Relaxed structures: Fe3SSe2

In Fe3SSe2, every Fe atom was replaced by Co, Cu or Zn. Each began in the structure of Fe3SSe2, and the atoms and the lattice relaxed within its symmetry.

Fe3SSe2 (P4/nmm), relaxed in rev-vdW-DF2 (VASP):
{"group": "P4/nmm", "origin": 2, "cell": {"a": 3.626, "c": 15.849}, "sites": [["Fe", "2a", 0.25, 0.75, 0], ["Fe", "4f", 0.25, 0.75, 0.3473], ["S", "2c", 0.25, 0.25, 0.579], ["Se", "2c", 0.25, 0.25, 0.2574], ["Se", "2c", 0.25, 0.25, 0.9108]]}

Zn3SSe2 (P4/nmm), relaxed in rev-vdW-DF2 (VASP):
{"group": "P4/nmm", "origin": 2, "cell": {"a": 4.074, "c": 15.486}, "sites": [["S", "2c", 0.25, 0.25, 0.5679], ["Se", "2c", 0.25, 0.25, 0.2517], ["Se", "2c", 0.25, 0.25, 0.9032], ["Zn", "2a", 0.25, 0.75, 0], ["Zn", "4f", 0.25, 0.75, 0.3479]]}

Co3SSe2 (P4/nmm), held on the lattice of Fe3SSe2, spin-polarized, relaxed in rev-vdW-DF2 (VASP):
{"group": "P4/nmm", "origin": 2, "cell": {"a": 3.626, "c": 15.853}, "sites": [["Co", "2a", 0.25, 0.75, 0], ["Co", "4f", 0.25, 0.75, 0.3456], ["S", "2c", 0.25, 0.25, 0.5797], ["Se", "2c", 0.25, 0.25, 0.2541], ["Se", "2c", 0.25, 0.25, 0.9091]]}
